Relaxed structures: Tl4InNbS6

The amount of P in Tl4InNbS6 was varied, by putting it in place of one S atom (site 1 of 6) in cells of 24 and 12 atoms. In each cell the atoms and the lattice relaxed.

P substituting for S (site 1 of 6) in Tl4InNbS6 (Cm), 8.33% P, relaxed in rev-vdW-DF2 (VASP):
24
Lattice="-0.0034 7.977 0.0008 0.8313 3.9873 -7.3263 -10.7212 -1.9895 0.6775" pbc="T T T"
S -7.82 5.983 -6.223
P -7.884 9.965 -6.236
Tl -2.742 5.989 -5.969
Tl -2.748 9.97 -5.96
Tl -9.915 3.98 -4.938
Tl -9.918 7.988 -4.943
S -5.357 3.987 -4.775
S -5.363 7.981 -4.761
Nb -6.609 1.999 -4.258
Nb -6.546 5.983 -4.288
S -1.542 3.988 -3.957
S -1.554 7.982 -3.939
S -8.252 5.987 -2.812
S -8.28 2.008 -2.729
In -3.249 3.983 -2.195
In -3.28 7.984 -2.195
S -4.829 2.004 -2.07
S -4.829 5.973 -2.093
Tl -0.11 1.981 -2.002
Tl -0.117 6.004 -2.003
Tl -7.072 -0.04 -0.535
Tl -7.066 4.029 -0.538
S -1.841 -0.004 -0.175
S -1.799 3.993 -0.182

P substituting for S (site 1 of 6) in Tl4InNbS6 (Cm), 16.7% P, relaxed in rev-vdW-DF2 (VASP):
12
Lattice="0 3.9813 0 -0.6575 0 7.3202 10.6853 -1.9907 -0.4255" pbc="T T T"
P 2.069 0 0.532
Tl 7.144 0 0.848
Tl 0.012 1.991 1.515
S 4.585 1.991 2.028
Nb 3.385 0 2.546
S 8.396 1.991 2.838
S 1.694 0 4.014
In 6.72 1.991 4.638
Tl 9.872 0 4.704
S 5.144 0 4.76
Tl 2.912 1.991 6.341
S 8.235 1.991 6.605
